BaMgAl (I4/mmm)

The starting structure is a calculated one from the Alexandria database (agm005600931).

Structure relaxed by r2SCAN in our DFT code. Relaxed separately: the hybrid HSE06 (our DFT code), PBEsol (our DFT code) and the machine-learned potential PET-OMAD-S.

Computing times, on virtual CPUs of a shared AMD EPYC server
Method | k-points | One run
r2SCAN (our DFT code) | 8×8×8 | 51 s on 1 CPU
r2SCAN (VASP) | 8×8×8 | not given
PBEsol (our DFT code) | 8×8×8 | 30 s on 1 CPU
TM (VASP) | 8×8×8 | not given
r2SCAN+SOC (our DFT code) | 8×8×8 | 98 s on 1 CPU
HSEsol (our DFT code) | 7×7×7 | 35 s on 6 CPUs
HSE06 (our DFT code) | 7×7×7 | 38 s on 6 CPUs
PET-OMAD-S | n/a | under 1 s on 1 CPU
One run is the wall time to compute the 6-atom cell from scratch, at fixed geometry with those k-points, plus any analysis of its bands, orbitals and charges, which differs between methods.

HSE06 tends to make a metal's bands too wide and its moments too large, so a GGA is often nearer to measurement. The density of states is a broadened average over interpolated bands, and can be 20% or more from the value at the Fermi level itself.

data_BaMgAl
_symmetry_space_group_name_H-M 'I4/mmm'
_symmetry_Int_Tables_number 139
_cell_length_a 4.87
_cell_length_b 4.87
_cell_length_c 16.211
_cell_angle_alpha 90
_cell_angle_beta 90
_cell_angle_gamma 90
loop_
_atom_site_label
_atom_site_fract_x
_atom_site_fract_y
_atom_site_fract_z
Mg1 0 0.5 0
Al1 0 0 0.4043
Ba1 0 0 0.1736

At 0 K, r2SCAN finds no imaginary vibration at the zone centre.

Property | Method and value
Formation energy (eV/atom) | r2SCAN gives −0.158, HSE06 gives −0.146, PBEsol gives −0.126, PET-OMAD-S gives −0.113
Volume per atom (Å³) | r2SCAN gives 32.04, HSE06 gives 32.12, PBEsol gives 30.77, PET-OMAD-S gives 30.80
Bulk modulus (GPa) | HSE06 gives 25, PBEsol gives 26, PET-OMAD-S gives 25
Density of states at E_F (states/eV per atom) | r2SCAN gives 0.63, HSE06 gives 0.56, PBEsol gives 0.70
Shear modulus (GPa) | HSE06 gives 15, PBEsol gives 15, PET-OMAD-S gives 14
Debye temperature from elasticity (K) | HSE06 gives 227, PBEsol gives 223, PET-OMAD-S gives 214

It has no band gap in r2SCAN, and the states at the Fermi level are mainly Al p and Ba d. It has none in HSEsol or HSE06 either.